Relaxed structures: In6Se7

A uniaxial stress strained In6Se7 along [100]. Positive strain is tensile. The atoms and the rest of the lattice relaxed, so that the only stress is the imposed one.

In6Se7 (P21/m), -2% uniaxial strain along [100], relaxed in r2SCAN:
{"group": "P2_1/m", "cell": {"a": 9.334, "b": 4.112, "c": 18.036, "beta": 100.55}, "sites": [["In", "2e", 0.0196, 0.75, 0.6039], ["In", "2e", 0.0666, 0.75, 0.1246], ["In", "2e", 0.1841, 0.25, 0.812], ["In", "2e", 0.3287, 0.75, 0.4667], ["In", "2e", 0.3521, 0.25, 0.0468], ["In", "2e", 0.4647, 0.75, 0.2747], ["Se", "2e", 0.1215, 0.75, 0.3436], ["Se", "2e", 0.1632, 0.75, 0.9953], ["Se", "2e", 0.1691, 0.25, 0.5317], ["Se", "2e", 0.2435, 0.75, 0.7272], ["Se", "2e", 0.2445, 0.25, 0.1787], ["Se", "2e", 0.4447, 0.25, 0.9089], ["Se", "2e", 0.4707, 0.25, 0.4082]]}

In6Se7 (P21/m), -2% uniaxial strain along [100], relaxed in PBEsol:
{"group": "P2_1/m", "cell": {"a": 9.213, "b": 4.087, "c": 17.63, "beta": 100.36}, "sites": [["In", "2e", 0.018, 0.75, 0.6065], ["In", "2e", 0.0557, 0.75, 0.1191], ["In", "2e", 0.1861, 0.25, 0.8077], ["In", "2e", 0.3273, 0.75, 0.4662], ["In", "2e", 0.3514, 0.25, 0.0461], ["In", "2e", 0.4511, 0.75, 0.2709], ["Se", "2e", 0.1212, 0.75, 0.337], ["Se", "2e", 0.1607, 0.75, 0.9887], ["Se", "2e", 0.1689, 0.25, 0.5308], ["Se", "2e", 0.2359, 0.25, 0.178], ["Se", "2e", 0.256, 0.75, 0.7237], ["Se", "2e", 0.4496, 0.25, 0.9069], ["Se", "2e", 0.4696, 0.25, 0.4053]]}

In6Se7 (P21/m), -1% uniaxial strain along [100], relaxed in r2SCAN:
{"group": "P2_1/m", "cell": {"a": 9.43, "b": 4.103, "c": 17.974, "beta": 100.71}, "sites": [["In", "2e", 0.0184, 0.75, 0.6038], ["In", "2e", 0.0699, 0.75, 0.126], ["In", "2e", 0.1823, 0.25, 0.8133], ["In", "2e", 0.3285, 0.75, 0.4672], ["In", "2e", 0.3528, 0.25, 0.0471], ["In", "2e", 0.4707, 0.75, 0.2748], ["Se", "2e", 0.1219, 0.75, 0.344], ["Se", "2e", 0.1645, 0.75, 0.996], ["Se", "2e", 0.1691, 0.25, 0.5323], ["Se", "2e", 0.2403, 0.75, 0.7277], ["Se", "2e", 0.2472, 0.25, 0.1799], ["Se", "2e", 0.4435, 0.25, 0.9088], ["Se", "2e", 0.4699, 0.25, 0.4081]]}

In6Se7 (P21/m), -1% uniaxial strain along [100], relaxed in PBEsol:
{"group": "P2_1/m", "cell": {"a": 9.307, "b": 4.077, "c": 17.563, "beta": 100.47}, "sites": [["In", "2e", 0.0166, 0.75, 0.6065], ["In", "2e", 0.0587, 0.75, 0.1205], ["In", "2e", 0.1853, 0.25, 0.8091], ["In", "2e", 0.3269, 0.75, 0.4667], ["In", "2e", 0.3514, 0.25, 0.0463], ["In", "2e", 0.4566, 0.75, 0.271], ["Se", "2e", 0.122, 0.75, 0.3373], ["Se", "2e", 0.1613, 0.75, 0.9893], ["Se", "2e", 0.1688, 0.25, 0.5314], ["Se", "2e", 0.2382, 0.25, 0.1791], ["Se", "2e", 0.2529, 0.75, 0.7239], ["Se", "2e", 0.4489, 0.25, 0.9068], ["Se", "2e", 0.4689, 0.25, 0.4053]]}

In6Se7 (P21/m), +1% uniaxial strain along [100], relaxed in r2SCAN:
{"group": "P2_1/m", "cell": {"a": 9.62, "b": 4.086, "c": 17.85, "beta": 101.05}, "sites": [["In", "2e", 0.0165, 0.75, 0.6032], ["In", "2e", 0.0784, 0.75, 0.1295], ["In", "2e", 0.1773, 0.25, 0.8162], ["In", "2e", 0.3286, 0.75, 0.4677], ["In", "2e", 0.3552, 0.25, 0.0483], ["In", "2e", 0.4847, 0.75, 0.2751], ["Se", "2e", 0.1225, 0.75, 0.3449], ["Se", "2e", 0.1682, 0.75, 0.9978], ["Se", "2e", 0.1694, 0.25, 0.5338], ["Se", "2e", 0.233, 0.75, 0.729], ["Se", "2e", 0.254, 0.25, 0.183], ["Se", "2e", 0.4404, 0.25, 0.9083], ["Se", "2e", 0.4689, 0.25, 0.4079]]}

In6Se7 (P21/m), +1% uniaxial strain along [100], relaxed in PBEsol:
{"group": "P2_1/m", "cell": {"a": 9.495, "b": 4.057, "c": 17.432, "beta": 100.71}, "sites": [["In", "2e", 0.0143, 0.75, 0.6064], ["In", "2e", 0.0637, 0.75, 0.1231], ["In", "2e", 0.1832, 0.25, 0.8117], ["In", "2e", 0.3262, 0.75, 0.4675], ["In", "2e", 0.3519, 0.25, 0.0467], ["In", "2e", 0.4657, 0.75, 0.2708], ["Se", "2e", 0.123, 0.75, 0.3377], ["Se", "2e", 0.1629, 0.75, 0.9903], ["Se", "2e", 0.1688, 0.25, 0.5324], ["Se", "2e", 0.2423, 0.25, 0.1811], ["Se", "2e", 0.247, 0.75, 0.7243], ["Se", "2e", 0.4472, 0.25, 0.9065], ["Se", "2e", 0.4678, 0.25, 0.4054]]}

In6Se7 (P21/m), +2% uniaxial strain along [100], relaxed in r2SCAN:
{"group": "P2_1/m", "cell": {"a": 9.716, "b": 4.078, "c": 17.782, "beta": 101.18}, "sites": [["In", "2e", 0.0154, 0.75, 0.603], ["In", "2e", 0.0824, 0.75, 0.1311], ["In", "2e", 0.1748, 0.25, 0.8177], ["In", "2e", 0.3287, 0.75, 0.4679], ["In", "2e", 0.3565, 0.25, 0.0489], ["In", "2e", 0.4906, 0.75, 0.2752], ["Se", "2e", 0.123, 0.75, 0.3453], ["Se", "2e", 0.1694, 0.25, 0.5344], ["Se", "2e", 0.1704, 0.75, 0.9985], ["Se", "2e", 0.2293, 0.75, 0.7297], ["Se", "2e", 0.2573, 0.25, 0.1845], ["Se", "2e", 0.4388, 0.25, 0.908], ["Se", "2e", 0.4687, 0.25, 0.4078]]}

In6Se7 (P21/m), +2% uniaxial strain along [100], relaxed in PBEsol:
{"group": "P2_1/m", "cell": {"a": 9.589, "b": 4.049, "c": 17.365, "beta": 100.84}, "sites": [["In", "2e", 0.0134, 0.75, 0.6063], ["In", "2e", 0.068, 0.75, 0.125], ["In", "2e", 0.1813, 0.25, 0.8135], ["In", "2e", 0.3261, 0.75, 0.4677], ["In", "2e", 0.3525, 0.25, 0.0471], ["In", "2e", 0.4722, 0.75, 0.271], ["Se", "2e", 0.1234, 0.75, 0.3381], ["Se", "2e", 0.1642, 0.75, 0.9911], ["Se", "2e", 0.1689, 0.25, 0.533], ["Se", "2e", 0.2435, 0.75, 0.725], ["Se", "2e", 0.2458, 0.25, 0.1826], ["Se", "2e", 0.4459, 0.25, 0.9063], ["Se", "2e", 0.4676, 0.25, 0.4053]]}

In6Se7 (P21/m), +2% uniaxial strain along [100], other dimensions held, relaxed in r2SCAN:
{"group": "P2_1/m", "cell": {"a": 9.716, "b": 4.094, "c": 17.922, "beta": 101.08}, "sites": [["In", "2e", 0.016, 0.75, 0.6022], ["In", "2e", 0.0836, 0.75, 0.1315], ["In", "2e", 0.1748, 0.25, 0.8178], ["In", "2e", 0.3292, 0.75, 0.4679], ["In", "2e", 0.3568, 0.25, 0.049], ["In", "2e", 0.4915, 0.75, 0.276], ["Se", "2e", 0.123, 0.75, 0.3468], ["Se", "2e", 0.169, 0.25, 0.5344], ["Se", "2e", 0.1712, 0.75, 0.9998], ["Se", "2e", 0.2278, 0.75, 0.7302], ["Se", "2e", 0.258, 0.25, 0.1842], ["Se", "2e", 0.4381, 0.25, 0.9085], ["Se", "2e", 0.4692, 0.25, 0.4085]]}

In6Se7 (P21/m), +2% uniaxial strain along [100], other dimensions held, relaxed in PBEsol:
{"group": "P2_1/m", "cell": {"a": 9.589, "b": 4.067, "c": 17.51, "beta": 100.79}, "sites": [["In", "2e", 0.0135, 0.75, 0.6061], ["In", "2e", 0.0661, 0.75, 0.1244], ["In", "2e", 0.1829, 0.25, 0.8131], ["In", "2e", 0.3262, 0.75, 0.4681], ["In", "2e", 0.3521, 0.25, 0.047], ["In", "2e", 0.4678, 0.75, 0.2715], ["Se", "2e", 0.1238, 0.75, 0.3393], ["Se", "2e", 0.1642, 0.75, 0.9919], ["Se", "2e", 0.1681, 0.25, 0.5324], ["Se", "2e", 0.2429, 0.75, 0.725], ["Se", "2e", 0.2439, 0.25, 0.1813], ["Se", "2e", 0.446, 0.25, 0.907], ["Se", "2e", 0.4673, 0.25, 0.4061]]}
